Relaxed structures: GeSi3C4

Biaxial strain was applied to GeSi3C4 in the (001) plane. Positive strain is tensile. Indices refer to the conventional cell of the ordered crystal (Cm). The atoms and the rest of the lattice relaxed, so that the only stress is the imposed one.

GeSi3C4 (Cm), -2% biaxial strain in the (001) plane, relaxed in PBE (VASP):
{"group": "Cm", "cell": {"a": 9.689, "b": 2.806, "c": 6.711, "beta": 105.27}, "sites": [["C", "2a", 0.1111, 0.5, 0.8948], ["C", "2a", 0.1255, 0.5, 0.1261], ["C", "2a", 0.1817, 0, 0.2298], ["C", "2a", 0.3406, 0.5, 0.643], ["Ge", "2a", 0.4162, 0, 0.2159], ["Si", "2a", 0.0431, 0, 0.7148], ["Si", "2a", 0.226, 0, 0.5212], ["Si", "2a", 0.3059, 0.5, 0.9044]]}

GeSi3C4 (Cm), -1% biaxial strain in the (001) plane, relaxed in PBE (VASP):
{"group": "Cm", "cell": {"a": 9.788, "b": 2.834, "c": 6.694, "beta": 105.61}, "sites": [["C", "2a", 0.1112, 0.5, 0.8936], ["C", "2a", 0.1256, 0.5, 0.1257], ["C", "2a", 0.181, 0, 0.2299], ["C", "2a", 0.3407, 0.5, 0.6436], ["Ge", "2a", 0.4161, 0, 0.2155], ["Si", "2a", 0.0431, 0, 0.7144], ["Si", "2a", 0.2273, 0, 0.5222], ["Si", "2a", 0.305, 0.5, 0.9051]]}

GeSi3C4 (Cm), +1% biaxial strain in the (001) plane, relaxed in PBE (VASP):
{"group": "Cm", "cell": {"a": 9.985, "b": 2.892, "c": 6.67, "beta": 106.33}, "sites": [["C", "2a", 0.1114, 0.5, 0.8916], ["C", "2a", 0.126, 0.5, 0.1249], ["C", "2a", 0.1802, 0, 0.23], ["C", "2a", 0.3407, 0.5, 0.645], ["Ge", "2a", 0.4159, 0, 0.2148], ["Si", "2a", 0.0429, 0, 0.7138], ["Si", "2a", 0.2295, 0, 0.5238], ["Si", "2a", 0.3034, 0.5, 0.9061]]}

GeSi3C4 (Cm), +2% biaxial strain in the (001) plane, relaxed in PBE (VASP):
{"group": "Cm", "cell": {"a": 10.084, "b": 2.92, "c": 6.658, "beta": 106.7}, "sites": [["C", "2a", 0.1114, 0.5, 0.8906], ["C", "2a", 0.1263, 0.5, 0.1245], ["C", "2a", 0.18, 0, 0.2301], ["C", "2a", 0.3407, 0.5, 0.6457], ["Ge", "2a", 0.4156, 0, 0.2143], ["Si", "2a", 0.0428, 0, 0.7135], ["Si", "2a", 0.2306, 0, 0.5247], ["Si", "2a", 0.3026, 0.5, 0.9066]]}

GeSi3C4 (Cm), +2% biaxial strain in the (001) plane, other dimensions held, relaxed in PBE (VASP):
{"group": "Cm", "cell": {"a": 10.084, "b": 2.92, "c": 6.692, "beta": 106.25}, "sites": [["C", "2a", 0.1114, 0.5, 0.8921], ["C", "2a", 0.1263, 0.5, 0.1253], ["C", "2a", 0.1802, 0, 0.2305], ["C", "2a", 0.3408, 0.5, 0.6453], ["Ge", "2a", 0.4149, 0, 0.2115], ["Si", "2a", 0.0432, 0, 0.7157], ["Si", "2a", 0.2311, 0, 0.5243], ["Si", "2a", 0.3021, 0.5, 0.9053]]}
